Monoclinic Rb4Sn3GeSb2Bi2 from first principles

Rb4Sn3GeSb2Bi2 was built from Rb2Sn2SbBi (P3m1) by replacing 25% of the Sn by Ge in an ordered pattern.

Method
We optimised the atoms and lattice with plane-wave PBEsol, keeping the symmetry. For comparison we relaxed it with the hybrid HSE06 and the machine-learned potential PET-OMat-S+D3(BJ).

Computing times, on virtual CPUs of a shared Intel Xeon server
Method | k-points | One run
PBEsol | 6×6×6 | 2.6 min on 4 CPUs
r2SCAN | 6×6×6 | 3.3 min on 2 CPUs
HISS | 4×4×4 | 2 min on 6 CPUs
HSE06 | 4×4×4 | 1.7 min on 6 CPUs
PET-OMat-S+D3(BJ) | n/a | under 1 s on 1 CPU
One run is the wall time to compute the 12-atom cell from scratch, at fixed geometry with those k-points, plus any analysis of its bands, orbitals and charges, which differs between methods. Semilocal runs correct the energies, forces and stresses of HISS and HSE06 for a coarse k-mesh, and a single run's time leaves them out.

Spin-orbit coupling is left out of the properties listed below, though the crystal holds Bi and Sb. The HSE06 k-mesh is coarse, which can put its gap about 0.1 eV off.

Structure
The crystal is monoclinic (Cm). Its primitive cell in extended XYZ format, in Å:
12
Lattice="-4.4168 0 0 0 7.6058 -0.0026 2.2084 -3.7985 -13.4633" pbc="T T T"
Rb 0 0.01 -0.039
Rb 0 -0.005 -13.364
Rb -2.208 -1.302 -6.926
Rb 0 2.572 -6.839
Ge 0 -2.538 -9.505
Sn -2.208 1.303 -9.515
Sn 0 5.046 -2.689
Sn -2.208 1.265 -2.735
Sb -2.208 -1.365 -10.79
Sb 0 2.664 -10.865
Bi -2.208 3.817 -4.204
Bi 0 -0.03 -4.212

Properties
Property | PBEsol | HSE06 | PET-OMat-S+D3(BJ)
Band gap (eV) | 0.14 | 0.30 | n/a
Formation energy (eV/atom) | −0.268 | −0.296 | −0.259
Volume per atom (Å³) | 37.69 | 38.88 | 38.08
Bulk modulus (GPa) | 23 | n/a | 23
Harmonic-mean electron mass (m_e) | n/a | 0.120 | n/a
Harmonic-mean hole mass (m_e) | n/a | 0.26 | n/a

Stability
At 0 K, PBEsol finds no imaginary vibration at the zone centre. Its PBEsol energy of mixing from Rb2Sn2SbBi and Rb2Ge2SbBi in the P3m1 structure is +8 meV/atom.